Computed properties of MgSrCaFeO6 (F-43m)

This crystal was built from BaSrCaFeO6 (F-43m) by replacing Ba by Mg.

Our DFT code relaxed the cell in r2SCAN, with our DFT code's soft PAW datasets, plane waves to 540 eV, Gaussian smearing of 0.1 eV. That geometry also served for the hybrid HSE06 (our DFT code). A copy was also relaxed with PBEsol (our DFT code) and the machine-learned potential PET-OMat-S.

Computing times, on virtual CPUs of a shared Intel Xeon server
Method | k-points | One run
r2SCAN (our DFT code) | 7×7×7 | 2.4 min on 1 CPU
r2SCAN (VASP) | 7×7×7 | not given
PBEsol (our DFT code) | 7×7×7 | 1.9 min on 1 CPU
SCAN (VASP) | 7×7×7 | not given
OFR2 (VASP) | 7×7×7 | not given
HSE06 (our DFT code) | 7×7×7 | 90 s on 16 CPUs
PET-OMat-S | n/a | under 1 s on 1 CPU
PBEsol+DMFT (w2dynamics) | 12×12×12 | not given
One run is the wall time to compute the 10-atom cell from scratch, at fixed geometry with those k-points, plus any analysis of its bands, orbitals and charges, which differs between methods. DMFT's k-points and times are for primitive cells, which can have fewer atoms, and one run covers its bands and all the iterations of its loop.

HSE06 tends to make a metal's bands too wide and its moments too large, so a GGA is often nearer to measurement. The density of states is a broadened average over interpolated bands, and can be 20% or more from the value at the Fermi level itself. Bulk MgSrCaFeO6 was computed with parallel spins. At its relaxed geometry under PBEsol, the lower of two antiparallel starts ends about 30 meV per magnetic atom higher, and no other order was tried.

The crystal is cubic (F-43m). Its primitive cell in POSCAR format:
MgSrCaFeO6
1.0
0 3.9718 3.9718
3.9718 0 3.9718
3.9718 3.9718 0
O Ca Fe Sr Mg
6 1 1 1 1
Direct
0.4772 0.0228 0.0228
0.4772 0.4772 0.0228
0.0228 0.4772 0.4772
0.0228 0.0228 0.4772
0.0228 0.4772 0.0228
0.4772 0.0228 0.4772
0.75 0.75 0.75
0.25 0.25 0.25
0.5 0.5 0.5
0 0 0

At 0 K, PBEsol finds it unstable, with imaginary vibration at the zone centre (down to 231i cm⁻¹).

Property | r2SCAN | HSE06 | PBEsol | PET-OMat-S
Formation energy (eV/atom) | −1.970 | n/a | −1.857 | n/a
Spin moment per atom (μB) | 0.40 | 0.40 | 0.40 | n/a
Volume per atom (Å³) | 12.53 | n/a | 12.38 | 12.96
Density of states at E_F (states/eV per atom) | 0.31 | 0.24 | 0.32 | n/a
Highest phonon at Γ (cm⁻¹) | n/a | n/a | 789 | 724

It has no band gap in r2SCAN, and the states at the Fermi level are mainly O p. It has none in HSE06 either. Dynamical mean-field theory (PBEsol+DMFT in w2dynamics; U = 7.2 eV and J = 0.82 eV on Fe d; a static U of 8 eV on O p) describes the paramagnet at 600 K. Such results depend on U and J, and some true Mott insulators stay metals. The paramagnet is a metal whose carriers scatter off the localised d electrons of Fe, so no mass enhancement is given. It has unscreened d moments of up to 2.7 μB.